Relaxed structures from a DFT study of Ti on Si's site in HfSiO4 (I41/amd)

They can include metastable forms and reference structures, such as a clean host or a free molecule. Learned potentials proposed many of the starting structures, and made any amorphous part.

A periodic cell (Hf16O64Si15Ti), relaxed in r2SCAN:
96
Lattice="6.5812 -6.5812 5.9708 6.5812 6.5812 5.9708 -6.5812 -6.5812 5.9708" pbc="T T T"
O -1.216 -1.635 2.65
O 1.216 -1.634 2.651
Si 0 -1.642 3.728
Hf 3.329 1.644 3.772
O 3.293 -2.861 4.15
O 3.305 -0.429 4.151
O 0 -2.862 4.805
O 0 -0.427 4.813
Hf -0.001 -4.936 5.224
Si 3.292 -1.645 5.226
O -4.51 -4.937 5.638
O -2.076 -4.937 5.645
O 2.076 -4.938 5.644
O 4.509 -4.936 5.637
O 2.085 1.645 5.7
O 4.521 1.645 5.655
O 2.075 -1.644 6.301
O 4.508 -1.633 6.301
Si -3.295 -4.937 6.723
Si 3.295 -4.937 6.722
Hf 0 -1.651 6.706
Hf 6.583 -1.606 6.675
Si 3.31 1.644 6.748
Hf 6.583 4.896 6.676
O 6.579 -6.243 6.987
O 6.582 -3.629 6.989
O 0 -6.151 7.121
O 0 -3.723 7.121
O 6.581 0.437 7.135
O 6.582 2.853 7.136
O -3.3 -6.154 7.799
O 3.302 -6.153 7.8
O -3.302 -3.721 7.8
O 3.301 -3.722 7.801
O 3.316 0.425 7.818
O 3.317 2.864 7.818
Hf -3.296 -8.222 8.21
Hf 3.296 -8.222 8.214
Si 0 -4.937 8.2
Ti 6.582 -4.937 8.21
Hf 3.296 -1.651 8.211
Si 6.582 1.645 8.22
O -1.22 -8.201 8.603
O 1.22 -8.201 8.602
O -1.22 -1.673 8.603
O 1.22 -1.673 8.602
O 5.365 -1.657 8.621
O 7.798 -1.656 8.622
O -1.208 -4.937 9.286
O 1.208 -4.937 9.285
O 5.367 1.644 9.298
O 7.795 1.644 9.3
O 5.275 -4.937 9.433
O 7.888 -4.94 9.432
Si 0 -8.208 9.672
Hf 3.251 -4.937 9.748
Si 0 -1.666 9.672
Si 6.581 -1.65 9.698
Hf 3.296 1.645 9.715
Hf 9.866 1.645 9.71
O 3.289 -9.443 10.12
O 3.278 -7.009 10.121
O 3.278 -2.863 10.12
O 9.885 -2.862 10.12
O 3.289 -0.43 10.12
O 9.875 -0.431 10.12
O -0.001 -9.434 10.719
O 0 -0.44 10.719
O -0.001 -6.998 10.764
O -0.001 -2.876 10.765
O 6.582 -2.866 10.782
O 6.581 -0.432 10.778
Hf 0.001 -11.519 11.145
Si 3.29 -8.226 11.196
Hf 0.003 -4.937 11.197
Hf 6.58 -4.937 11.247
Si 3.29 -1.647 11.195
Si 9.873 -1.647 11.196
O 2.061 -4.936 11.627
O 4.498 -4.936 11.674
O 2.073 -8.215 12.269
O 4.507 -8.225 12.27
O 2.074 -1.659 12.27
O 11.089 -1.66 12.271
O 4.506 -1.649 12.271
O 8.657 -1.648 12.272
Si 3.271 -4.937 12.72
Hf 6.581 -1.642 12.679
O 6.582 -6.16 13.113
O 6.582 -3.714 13.113
O 3.264 -6.158 13.789
O 3.264 -3.716 13.789
Hf 3.285 -8.232 14.177
Si 6.581 -4.937 14.181
O 5.358 -4.937 15.25
O 7.805 -4.936 15.25

A periodic cell (Hf16O64Si15Ti, charge +2), relaxed in r2SCAN:
96
Lattice="6.5812 -6.5812 5.9708 6.5812 6.5812 5.9708 -6.5812 -6.5812 5.9708" pbc="T T T"
O 1.169 -1.532 2.635
O -1.25 -1.756 2.662
Si -0.039 -1.59 3.739
Hf 3.36 1.675 3.884
O 3.249 -2.842 4.114
O 3.286 -0.41 4.184
O 0.02 -2.82 4.818
O -0.044 -0.369 4.825
Hf 0.026 -4.909 5.222
Si 3.273 -1.648 5.233
O -2.124 -4.944 5.64
O 4.469 -4.879 5.599
O 2.061 -4.898 5.654
O 4.568 1.667 5.689
O 2.149 1.635 5.777
O -4.687 -5.023 5.911
O 4.497 -1.669 6.302
O 2.071 -1.65 6.332
Si -3.27 -4.93 6.743
Si 3.289 -4.926 6.716
Hf -0.012 -1.632 6.725
Hf 6.563 -1.601 6.708
Hf 6.535 4.815 6.711
Si 3.384 1.643 6.797
O 6.242 -6.232 7.054
O -0.023 -6.122 7.117
O -0.03 -3.7 7.127
O 6.621 -3.646 7.063
O 6.595 0.431 7.142
O 6.619 2.827 7.136
O 3.247 -6.146 7.796
O 3.348 -3.751 7.848
O -3.413 -3.714 7.816
O -3.484 -6.095 7.881
Ti 7.512 -4.966 7.855
O 3.38 0.423 7.852
O 3.342 2.857 7.858
Hf -3.318 -8.239 8.215
Hf 3.27 -8.231 8.213
Si -0.033 -4.914 8.196
Hf 3.288 -1.651 8.227
Si 6.604 1.627 8.23
O 5.9 -5.781 8.398
O -1.246 -8.165 8.61
O 1.196 -8.184 8.61
O 7.795 -1.652 8.646
O -1.225 -1.623 8.627
O 1.211 -1.645 8.642
O 5.354 -1.629 8.623
O -1.234 -4.927 9.281
O 1.181 -4.92 9.29
O 7.82 1.648 9.294
O 5.39 1.656 9.311
O 7.869 -4.743 9.598
Si -0.023 -8.179 9.679
Hf 3.157 -4.95 9.672
Si 6.562 -1.65 9.711
Si -0.012 -1.622 9.715
Hf 3.334 1.639 9.683
Hf 9.863 1.665 9.668
O 3.304 -7.02 10.096
O 3.285 -2.865 10.124
O 9.906 -2.835 10.129
O 3.241 -0.41 10.144
O 9.858 -0.395 10.118
O 3.217 -9.48 10.171
O -0.029 -9.41 10.735
O -0.013 -6.977 10.774
O -0.02 -2.865 10.78
O 6.485 -2.869 10.797
O -0.021 -0.41 10.809
O 6.576 -0.421 10.786
Hf -0.11 -11.45 11.091
Si 3.272 -8.227 11.203
Hf 0.031 -4.94 11.217
Si 3.254 -1.639 11.206
Si 9.852 -1.618 11.199
Hf 6.71 -4.905 11.335
O 4.555 -4.931 11.453
O 2.107 -4.944 11.582
O 2.057 -8.173 12.281
O 4.493 -8.245 12.281
O 2.033 -1.656 12.285
O 11.055 -1.656 12.29
O 4.462 -1.579 12.297
O 8.628 -1.649 12.268
Si 3.371 -4.926 12.619
Hf 6.551 -1.607 12.678
O 6.621 -6.132 13.139
O 6.615 -3.695 13.135
O 3.36 -6.126 13.723
O 3.339 -3.708 13.707
Hf 3.282 -8.18 14.182
Si 6.622 -4.914 14.207
O 5.369 -4.905 15.238
O 7.819 -4.921 15.308

A periodic cell (Hf16O64Si15Ti, charge -2, atomic moments summing to 1.7 μB), relaxed in r2SCAN:
96
Lattice="6.5812 -6.5812 5.9708 6.5812 6.5812 5.9708 -6.5812 -6.5812 5.9708" pbc="T T T"
O -1.225 -1.607 2.646
O 1.213 -1.62 2.646
Si -0.006 -1.632 3.715
Hf 3.251 1.647 3.809
O 3.284 -2.86 4.15
O 3.3 -0.436 4.146
O -0.009 -2.868 4.782
O -0.004 -0.459 4.838
Hf -0.004 -4.937 5.224
Si 3.285 -1.644 5.22
O -4.476 -4.934 5.592
O 4.482 -4.935 5.616
O -2.072 -4.936 5.659
O 2.067 -4.935 5.658
O 4.525 1.645 5.67
O 2.09 1.645 5.781
O 2.07 -1.65 6.292
O 4.493 -1.626 6.294
Hf 6.574 -1.669 6.629
Hf 6.574 4.959 6.628
Si -3.31 -4.936 6.724
Si 3.299 -4.936 6.729
Hf -0.005 -1.649 6.695
O 6.61 -6.252 6.832
O 6.605 -3.619 6.834
Si 3.333 1.645 6.776
O -0.005 -6.145 7.108
O -0.005 -3.726 7.108
O 6.575 0.431 7.139
O 6.575 2.861 7.14
O -3.334 -6.155 7.793
O 3.312 -6.155 7.797
O -3.333 -3.717 7.793
O 3.312 -3.716 7.797
O 3.344 0.419 7.837
O 3.344 2.871 7.838
Hf -3.312 -8.211 8.206
Hf 3.297 -8.211 8.202
Si -0.011 -4.936 8.201
Ti 6.544 -4.937 8.204
Hf 3.297 -1.66 8.204
Si 6.576 1.645 8.211
O -1.233 -8.161 8.571
O 1.217 -8.163 8.573
O -1.234 -1.711 8.571
O 1.218 -1.707 8.574
O 5.356 -1.682 8.616
O 7.794 -1.67 8.616
O -1.228 -4.936 9.27
O 1.204 -4.936 9.274
O 5.367 1.645 9.304
O 7.785 1.646 9.305
Si -0.009 -8.173 9.633
O 5.249 -4.94 9.592
O 7.879 -4.936 9.568
Si -0.009 -1.698 9.633
Si 6.575 -1.659 9.685
Hf 3.289 1.645 9.714
Hf 9.866 1.645 9.725
Hf 3.296 -4.935 9.784
O 3.291 -9.438 10.116
O 3.261 -7.017 10.119
O 3.262 -2.854 10.119
O 9.882 -2.854 10.117
O 3.29 -0.432 10.118
O 9.866 -0.429 10.121
O -0.011 -9.419 10.624
O -0.013 -0.452 10.623
O -0.007 -6.983 10.743
O -0.007 -2.888 10.742
O 6.576 -2.833 10.807
O 6.572 -0.423 10.752
Hf 0.001 -11.517 11.156
Si 3.284 -8.226 11.191
Hf -0.014 -4.935 11.188
Hf 6.573 -4.936 11.226
Si 3.284 -1.646 11.192
Si 9.866 -1.645 11.191
O 2.038 -4.935 11.641
O 4.473 -4.935 11.764
O 2.076 -8.205 12.265
O 4.498 -8.229 12.263
O 2.075 -1.668 12.264
O 11.076 -1.664 12.265
O 4.499 -1.643 12.263
O 8.651 -1.641 12.263
Hf 6.576 -1.641 12.664
Si 3.228 -4.935 12.752
O 6.574 -6.175 13.127
O 6.575 -3.696 13.128
O 3.216 -6.161 13.813
O 3.216 -3.711 13.814
Hf 3.269 -8.242 14.18
Si 6.574 -4.936 14.175
O 5.336 -4.936 15.224
O 7.812 -4.936 15.225

A periodic cell (Hf16O64Si15Ti, charge -1, atomic moments summing to 0.9 μB), relaxed in r2SCAN:
96
Lattice="6.5812 -6.5812 5.9708 6.5812 6.5812 5.9708 -6.5812 -6.5812 5.9708" pbc="T T T"
O -1.215 -1.622 2.649
O 1.217 -1.622 2.65
Si 0 -1.643 3.723
Hf 3.29 1.641 3.796
O 3.29 -2.865 4.148
O 3.309 -0.438 4.148
O 0 -2.871 4.794
O -0.002 -0.449 4.829
Hf 0.001 -4.94 5.224
Si 3.291 -1.65 5.223
O -4.491 -4.938 5.617
O 4.492 -4.941 5.618
O -2.07 -4.939 5.651
O 2.069 -4.94 5.653
O 4.525 1.641 5.662
O 2.09 1.642 5.75
O 2.076 -1.65 6.297
O 4.502 -1.633 6.298
Si -3.297 -4.941 6.722
Si 3.297 -4.941 6.723
Hf 0 -1.657 6.699
Hf 6.58 -1.652 6.651
Hf 6.581 4.933 6.65
Si 3.327 1.641 6.765
O 6.588 -6.243 6.896
O 6.576 -3.638 6.898
O 0 -6.151 7.116
O 0 -3.729 7.116
O 6.582 0.427 7.136
O 6.583 2.855 7.137
O -3.317 -6.157 7.796
O 3.319 -6.157 7.797
O -3.319 -3.725 7.797
O 3.317 -3.723 7.796
O 3.336 0.418 7.829
O 3.337 2.864 7.83
Hf -3.301 -8.22 8.208
Hf 3.303 -8.22 8.206
Si 0 -4.94 8.204
Ti 6.581 -4.942 8.209
Hf 3.301 -1.66 8.208
Si 6.581 1.641 8.212
O -1.222 -8.185 8.586
O 1.224 -8.184 8.587
O -1.223 -1.696 8.586
O 1.223 -1.696 8.587
O 5.365 -1.676 8.62
O 7.797 -1.677 8.619
O -1.214 -4.941 9.279
O 1.215 -4.94 9.28
O 5.371 1.641 9.301
O 7.792 1.641 9.3
O 5.278 -4.933 9.521
O 7.885 -4.949 9.52
Si 0.001 -8.194 9.652
Si 0 -1.686 9.652
Si 6.582 -1.656 9.694
Hf 3.298 1.641 9.716
Hf 9.865 1.64 9.72
Hf 3.292 -4.939 9.763
O 3.293 -9.445 10.118
O 3.276 -7.019 10.12
O 3.274 -2.861 10.119
O 9.887 -2.862 10.119
O 3.293 -0.434 10.12
O 9.87 -0.435 10.119
O 0.001 -9.432 10.667
O 0 -0.449 10.666
O 0 -6.997 10.755
O 0.001 -2.884 10.755
O 6.584 -2.851 10.798
O 6.581 -0.428 10.764
Hf -0.001 -11.522 11.144
Si 3.291 -8.231 11.194
Hf -0.001 -4.94 11.193
Hf 6.582 -4.941 11.241
Si 9.873 -1.65 11.193
Si 3.291 -1.65 11.194
O 2.057 -4.94 11.631
O 4.492 -4.941 11.721
O 2.079 -8.215 12.268
O 4.505 -8.233 12.269
O 2.08 -1.667 12.268
O 11.085 -1.666 12.267
O 4.507 -1.649 12.268
O 8.658 -1.648 12.268
Si 3.254 -4.941 12.735
Hf 6.583 -1.642 12.669
O 6.582 -6.172 13.122
O 6.582 -3.708 13.123
O 3.243 -6.164 13.801
O 3.244 -3.718 13.802
Hf 3.281 -8.243 14.181
Si 6.582 -4.94 14.179
O 5.349 -4.94 15.235
O 7.814 -4.939 15.236

A periodic cell (Hf42O168Si41Ti), relaxed in r2SCAN:
252
Lattice="-13.1625 0 5.9708 -6.5812 -13.1625 0 3.2906 3.2906 14.927" pbc="T T T"
O -4.504 -8.208 0.321
Si -3.289 -4.936 0.745
O -6.583 -12.821 1.022
O -6.583 -10.214 1.022
O -9.867 -12.734 1.832
O -3.29 -6.152 1.825
O -3.288 -3.72 1.825
Ti -6.584 -11.518 2.238
Si -6.579 -4.918 2.239
Hf -3.285 -1.643 2.24
O -7.798 -8.232 2.646
O -5.364 -8.23 2.646
O -1.216 -1.64 2.646
O -5.361 -1.639 2.653
O -11.972 -11.516 3.326
O -7.795 -4.929 3.318
O -5.364 -4.928 3.317
O -7.887 -11.517 3.455
Si -6.581 -8.226 3.725
Hf -9.87 -4.938 3.73
Hf -3.29 -4.935 3.728
Si -6.577 -1.642 3.733
Hf -9.92 -11.517 3.781
O -9.868 -7.009 4.147
O -3.294 -7.008 4.145
O -9.864 -2.865 4.139
O -3.286 -2.863 4.145
O -9.889 -9.44 4.157
O -3.307 -0.431 4.156
O -13.166 -9.451 4.813
O -6.581 -9.442 4.814
O -13.161 -7.022 4.811
O -6.581 -7.009 4.806
O -6.578 -2.86 4.811
O -6.583 -0.428 4.815
O 0 -0.431 4.814
Hf -13.181 -11.521 5.233
Si -9.875 -8.222 5.231
Hf -13.161 -4.958 5.222
Hf -6.582 -4.934 5.221
Si -9.865 -1.649 5.219
Si -3.293 -1.65 5.229
Hf -6.583 -11.517 5.27
O -17.675 -11.517 5.635
O -15.245 -11.518 5.645
O -11.088 -4.94 5.636
O -8.655 -4.935 5.637
O -4.507 -4.934 5.634
O -2.073 -4.934 5.634
O -11.106 -11.516 5.66
O -8.67 -11.515 5.699
O -15.235 -8.232 6.303
O -11.091 -8.224 6.311
O -8.658 -8.227 6.309
O -4.506 -8.227 6.307
O -11.084 -1.663 6.292
O -8.653 -1.643 6.303
O -4.508 -1.649 6.309
O -2.075 -1.643 6.307
Si -16.462 -11.517 6.725
Si -9.893 -11.515 6.748
Hf -13.163 -8.237 6.72
Hf -6.583 -8.221 6.715
Si -9.872 -4.936 6.716
Si -3.29 -4.934 6.712
Hf -13.16 -1.694 6.672
Hf -6.581 -1.647 6.719
O -13.164 -10.305 7.137
O -6.583 -10.299 7.141
O -13.163 -6.171 7.13
O -6.584 -6.152 7.124
O -13.162 -3.747 7.125
O -6.585 -3.72 7.126
O -6.583 0.427 7.136
O 0 0.429 7.141
O -16.464 -10.3 7.803
O -9.895 -10.296 7.822
O -9.873 -6.151 7.797
O -3.29 -6.149 7.791
O -9.873 -3.72 7.796
O -3.291 -3.718 7.793
O -9.881 0.428 7.803
O -3.315 0.429 7.82
Si -13.15 -11.521 8.216
Hf -16.457 -8.228 8.208
Hf -9.875 -8.223 8.217
Hf -3.289 -8.224 8.208
Si -13.162 -4.956 8.21
Si -6.585 -4.936 8.205
Hf -9.875 -1.643 8.209
Hf -3.292 -1.642 8.213
Si 0.002 1.646 8.22
O -14.381 -8.232 8.625
O -11.948 -8.229 8.629
O -7.798 -8.225 8.623
O -5.365 -8.225 8.622
O -11.945 -1.641 8.617
O -7.799 -1.646 8.622
O -5.367 -1.646 8.624
O -1.215 -1.645 8.62
O -14.359 -11.518 9.299
O -11.938 -11.517 9.298
O -14.378 -4.946 9.288
O -11.947 -4.946 9.289
O -7.799 -4.936 9.286
O -5.367 -4.936 9.279
O -1.215 1.646 9.295
O 1.222 1.646 9.289
O -18.444 -11.519 9.425
Hf -16.41 -11.517 9.748
Hf -9.869 -11.513 9.714
Si -13.165 -8.23 9.706
Si -6.581 -8.226 9.702
Hf -9.873 -4.935 9.701
Hf -3.29 -4.927 9.688
Si -13.162 -1.646 9.697
Si -6.583 -1.643 9.702
Si 0.002 -1.646 9.699
O -16.438 -9.439 10.127
O -9.869 -9.438 10.126
O -9.872 -7.007 10.118
O -3.292 -7.005 10.107
O -9.875 -2.864 10.116
O -3.29 -2.852 10.108
O -9.855 -0.433 10.127
O -3.287 -0.424 10.121
O -13.161 -9.444 10.788
O -6.581 -9.442 10.781
O -13.165 -7.012 10.783
O -6.582 -7.009 10.781
O -13.162 -2.863 10.776
O -6.585 -2.86 10.78
O -6.579 -0.428 10.784
O 0.001 -0.43 10.779
Si -16.451 -8.22 11.199
Si -9.872 -8.22 11.201
Si -3.294 -8.223 11.183
Hf -13.162 -4.937 11.192
Hf -6.583 -4.933 11.188
Si -9.868 -1.651 11.2
Si -3.288 -1.642 11.195
Hf -6.564 1.645 11.201
Hf 0.004 1.644 11.194
O -15.22 -11.518 11.628
O -11.088 -4.937 11.607
O -8.656 -4.936 11.606
O -4.509 -4.906 11.582
O -2.071 -4.907 11.582
O 2.077 1.616 11.588
O -4.498 1.651 11.614
O -2.069 1.651 11.612
O -17.654 -11.518 11.669
O -15.236 -8.221 12.28
O -11.087 -8.221 12.28
O -8.656 -8.221 12.28
O -4.511 -8.223 12.262
O -8.653 -1.651 12.28
O -11.086 -1.646 12.278
O -4.505 -1.638 12.274
O -2.072 -1.639 12.273
Hf -13.161 -8.225 12.69
Hf -6.587 -8.225 12.688
Si -9.872 -4.936 12.686
Si -3.29 -4.912 12.655
Hf -13.162 -1.65 12.685
Hf -6.579 -1.646 12.687
Hf 0.002 -1.647 12.685
Si -9.849 1.643 12.717
Si -3.281 1.655 12.692
O -13.149 -10.3 13.104
O -6.577 -10.302 13.098
O -13.158 -6.152 13.097
O -6.58 -6.15 13.096
O -13.159 -3.72 13.095
O -6.583 -3.719 13.095
O -6.567 0.429 13.102
O -0.001 0.428 13.095
O -3.291 -6.136 13.704
O -3.289 -3.701 13.746
O -16.424 -10.3 13.788
O -9.867 -10.293 13.77
O -9.872 -6.152 13.767
O -9.871 -3.723 13.767
O -9.842 0.424 13.789
O -3.285 0.438 13.769
Hf -3.294 -8.226 14.133
Hf -9.873 -8.222 14.184
Si -13.159 -4.935 14.175
Si -6.586 -4.933 14.175
Hf -9.867 -1.652 14.184
Hf -3.287 -1.627 14.177
Si -6.57 1.645 14.181
Si -0.002 1.643 14.175
O -14.378 -8.224 14.593
O -11.947 -8.224 14.596
O -7.8 -8.225 14.599
O -5.368 -8.226 14.59
O -7.792 -1.652 14.594
O -11.944 -1.647 14.591
O -5.36 -1.645 14.592
O -1.214 -1.641 14.591
O -5.367 -4.92 15.249
O 1.216 1.627 15.25
O -14.376 -4.934 15.25
O -11.945 -4.936 15.258
O -7.799 -4.94 15.258
O -7.783 1.643 15.26
O -5.356 1.647 15.262
O -1.215 1.652 15.259
Hf -3.29 -4.888 15.626
Si -13.164 -8.226 15.674
Si -6.582 -8.226 15.679
Hf -9.87 -4.938 15.672
Si -6.575 -1.65 15.673
Hf -9.86 1.636 15.674
Hf -3.285 1.656 15.678
O -16.453 -9.444 16.086
O -9.879 -9.438 16.09
O -9.88 -7.009 16.088
O -9.869 -2.87 16.085
O -3.289 -2.836 16.081
O -9.869 -0.442 16.087
O -3.288 -0.411 16.087
O -13.16 -2.861 16.749
O -13.165 -9.443 16.753
O -13.166 -7.01 16.752
O -6.577 -7.01 16.76
O -6.576 -2.864 16.754
O -6.575 -0.433 16.751
Si -9.89 -8.224 17.169
Hf -13.16 -4.934 17.16
Hf -6.578 -4.939 17.167
Si -9.869 -1.657 17.166
Hf -6.573 1.642 17.162
O -11.086 -4.941 17.578
O -8.655 -4.943 17.578
O -8.648 1.615 17.558
O -4.502 1.65 17.581
O -15.241 -8.224 18.233
O -11.105 -8.226 18.249
O -11.086 -1.66 18.245
O -8.653 -1.661 18.245
Si -9.867 1.621 18.631
Hf -13.169 -8.227 18.66
Si -9.871 -4.947 18.657
O -13.165 -6.151 19.068
O -13.157 -3.719 19.065
O -6.583 2.86 19.068
O -9.868 0.409 19.719
O -9.87 2.845 19.678
Si -13.157 -4.933 20.146
O -11.944 -1.65 20.562

A periodic cell (Hf42O168Si41Ti, charge +2), relaxed in r2SCAN:
252
Lattice="-13.1625 0 5.9708 -6.5812 -13.1625 0 3.2906 3.2906 14.927" pbc="T T T"
O -4.519 -8.207 0.334
Si -3.295 -4.948 0.74
O -6.897 -12.826 1.084
O -6.539 -10.229 1.08
O -9.916 -12.741 1.815
O -3.294 -6.161 1.825
O -3.306 -3.736 1.824
Ti -5.651 -11.542 1.875
Si -6.582 -4.921 2.243
Hf -3.302 -1.679 2.23
O -7.263 -12.357 2.417
O -7.797 -8.228 2.641
O -1.23 -1.757 2.648
O -5.362 -8.256 2.668
O -5.369 -1.642 2.657
O -11.99 -11.524 3.322
O -7.797 -4.933 3.324
O -5.368 -4.932 3.324
Hf -10.016 -11.536 3.686
Si -6.592 -8.254 3.734
Hf -9.869 -4.94 3.74
Hf -3.298 -4.932 3.736
Si -6.585 -1.647 3.736
O -9.869 -9.466 4.131
O -9.873 -7.025 4.134
O -3.298 -7.007 4.146
O -3.309 -2.861 4.14
O -3.274 -0.428 4.12
O -9.868 -2.85 4.158
O -13.172 -9.475 4.803
O -6.65 -9.477 4.816
O -13.17 -7.044 4.811
O -6.577 -7.032 4.813
O -6.595 -2.857 4.821
O -6.587 -0.423 4.811
O -0.028 -0.38 4.817
Hf -13.165 -11.53 5.247
Si -9.873 -8.242 5.212
Hf -13.163 -4.985 5.211
Hf -6.583 -4.943 5.219
Si -9.892 -1.632 5.235
Si -3.289 -1.643 5.215
Hf -6.439 -11.506 5.372
O -8.606 -11.524 5.466
O -15.285 -11.539 5.628
O -11.062 -11.53 5.61
O -11.093 -4.95 5.637
O -8.659 -4.938 5.637
O -4.512 -4.933 5.635
O -2.076 -4.925 5.631
O -17.843 -11.616 5.899
O -15.251 -8.272 6.309
O -11.092 -8.251 6.29
O -8.658 -8.221 6.294
O -4.511 -8.247 6.305
O -11.111 -1.652 6.317
O -2.067 -1.651 6.288
O -8.683 -1.594 6.329
O -4.507 -1.625 6.292
Si -9.785 -11.52 6.64
Si -16.428 -11.531 6.733
Hf -13.165 -8.248 6.712
Hf -6.589 -8.207 6.72
Si -9.876 -4.944 6.715
Si -3.292 -4.927 6.71
Hf -13.191 -1.797 6.711
Hf -6.582 -1.657 6.716
O -13.17 -10.322 7.117
O -13.168 -6.195 7.132
O -6.585 -6.149 7.123
O -13.152 -3.787 7.127
O -6.593 -3.717 7.127
O -6.592 0.428 7.121
O -6.541 -10.304 7.166
O 0.037 0.434 7.169
O -9.79 -10.308 7.73
O -3.206 0.434 7.734
O -16.58 -10.318 7.81
O -9.875 -6.158 7.794
O -3.293 -6.141 7.791
O -9.887 -3.722 7.796
O -3.292 -3.708 7.787
O -10.049 0.464 7.868
Si -13.136 -11.526 8.209
Hf -16.457 -8.201 8.219
Hf -9.87 -8.232 8.188
Hf -3.286 -8.211 8.214
Si -13.166 -4.992 8.221
Si -6.588 -4.933 8.206
Hf -9.878 -1.679 8.232
Hf -3.284 -1.637 8.193
Si 0.043 1.646 8.258
O -14.382 -8.251 8.619
O -11.948 -8.255 8.612
O -7.792 -8.228 8.609
O -5.357 -8.22 8.627
O -11.976 -1.555 8.607
O -7.807 -1.626 8.627
O -5.37 -1.63 8.609
O -1.206 -1.645 8.614
O -14.363 -11.521 9.278
O -11.911 -11.52 9.267
O -14.384 -4.953 9.29
O -11.948 -4.956 9.291
O -7.806 -4.932 9.283
O -5.37 -4.933 9.279
O -1.185 1.647 9.307
O 1.26 1.648 9.322
O -18.436 -11.354 9.588
Hf -9.834 -11.516 9.669
Si -13.162 -8.239 9.698
Si -6.581 -8.225 9.697
Hf -9.874 -4.95 9.707
Hf -3.294 -4.91 9.685
Si -13.187 -1.604 9.705
Si -6.579 -1.634 9.701
Si 0.006 -1.644 9.702
Hf -16.355 -11.505 9.859
O -9.868 -9.452 10.085
O -16.403 -9.437 10.141
O -9.876 -7.019 10.104
O -3.272 -6.989 10.108
O -9.894 -2.855 10.112
O -3.29 -2.841 10.098
O -9.854 -0.425 10.148
O -3.284 -0.414 10.089
O -13.159 -9.454 10.781
O -6.582 -9.439 10.783
O -13.165 -7.017 10.772
O -6.596 -7.007 10.774
O -6.584 -2.852 10.776
O -13.133 -2.83 10.782
O -6.572 -0.416 10.78
O 0.013 -0.429 10.783
Si -16.448 -8.213 11.208
Si -9.883 -8.239 11.174
Si -3.279 -8.205 11.175
Hf -13.163 -4.93 11.189
Hf -6.587 -4.925 11.184
Si -9.868 -1.653 11.214
Si -3.288 -1.626 11.18
Hf -6.511 1.645 11.211
Hf 0.018 1.643 11.214
O -11.09 -4.937 11.604
O -8.661 -4.933 11.6
O -4.513 -4.899 11.582
O -2.074 -4.904 11.589
O -4.475 1.651 11.596
O -2.053 1.653 11.601
O 2.09 1.661 11.639
O -15.164 -11.515 11.661
O -17.575 -11.537 11.755
O -4.518 -8.202 12.238
O -15.236 -8.209 12.288
O -11.092 -8.239 12.26
O -8.669 -8.236 12.26
O -8.648 -1.657 12.286
O -11.084 -1.629 12.292
O -4.503 -1.625 12.263
O -2.072 -1.63 12.261
Hf -13.161 -8.223 12.678
Hf -6.624 -8.218 12.661
Si -9.874 -4.938 12.684
Si -3.297 -4.887 12.655
Hf -13.157 -1.659 12.694
Hf -0.002 -1.655 12.685
Hf -6.574 -1.645 12.69
Si -3.264 1.653 12.682
Si -9.759 1.64 12.789
O -13.133 -10.299 13.112
O -6.578 -10.295 13.111
O -13.159 -6.15 13.089
O -6.589 -6.149 13.083
O -13.159 -3.72 13.092
O -6.582 -3.716 13.097
O -6.552 0.432 13.11
O 0 0.424 13.095
O -3.31 -6.121 13.711
O -16.374 -10.292 13.828
O -9.86 -10.295 13.763
O -9.874 -6.157 13.76
O -9.869 -3.726 13.77
O -3.296 -3.692 13.756
O -9.781 0.417 13.838
O -3.278 0.439 13.762
Hf -3.403 -8.157 14.063
Hf -9.88 -8.227 14.164
Si -13.161 -4.937 14.172
Si -6.587 -4.937 14.17
Hf -9.859 -1.659 14.202
Hf -3.289 -1.621 14.17
Si -6.557 1.646 14.192
Si -0.008 1.637 14.176
O -14.376 -8.218 14.587
O -11.941 -8.221 14.586
O -7.814 -8.209 14.595
O -5.398 -8.19 14.557
O -11.936 -1.651 14.6
O -7.787 -1.651 14.601
O -1.215 -1.655 14.582
O -5.356 -1.641 14.595
O -5.369 -4.941 15.249
O -7.794 -4.956 15.263
O -14.377 -4.932 15.251
O -11.948 -4.938 15.257
O -7.765 1.645 15.287
O -5.346 1.644 15.273
O -1.22 1.64 15.259
O 1.204 1.602 15.259
Si -13.16 -8.224 15.654
Si -6.591 -8.231 15.661
Hf -9.875 -4.939 15.666
Hf -3.302 -4.876 15.65
Si -6.571 -1.646 15.677
Hf -9.835 1.64 15.725
Hf -3.286 1.644 15.672
O -16.43 -9.435 16.103
O -9.886 -9.447 16.084
O -9.885 -7.011 16.085
O -9.866 -2.875 16.093
O -3.286 -2.842 16.088
O -9.865 -0.437 16.119
O -3.289 -0.417 16.089
O -13.158 -9.435 16.749
O -13.161 -7.016 16.749
O -6.534 -7.046 16.783
O -13.162 -2.861 16.753
O -6.572 -2.865 16.754
O -6.576 -0.434 16.766
Si -9.91 -8.23 17.146
Hf -13.169 -4.924 17.153
Hf -6.579 -4.925 17.16
Si -9.869 -1.663 17.178
Hf -6.57 1.631 17.172
O -11.099 -4.962 17.579
O -8.657 -4.963 17.577
O -8.643 1.653 17.608
O -4.513 1.656 17.591
O -11.104 -8.232 18.246
O -15.247 -8.206 18.269
O -11.086 -1.672 18.257
O -8.653 -1.671 18.258
Hf -13.151 -8.235 18.585
Si -9.878 -4.964 18.651
Si -9.861 1.658 18.689
O -13.213 -6.202 19.102
O -13.156 -3.748 19.062
O -6.616 2.889 19.091
O -9.869 0.413 19.745
O -9.869 2.875 19.773
Si -13.176 -4.956 20.151
O -11.944 -1.662 20.567
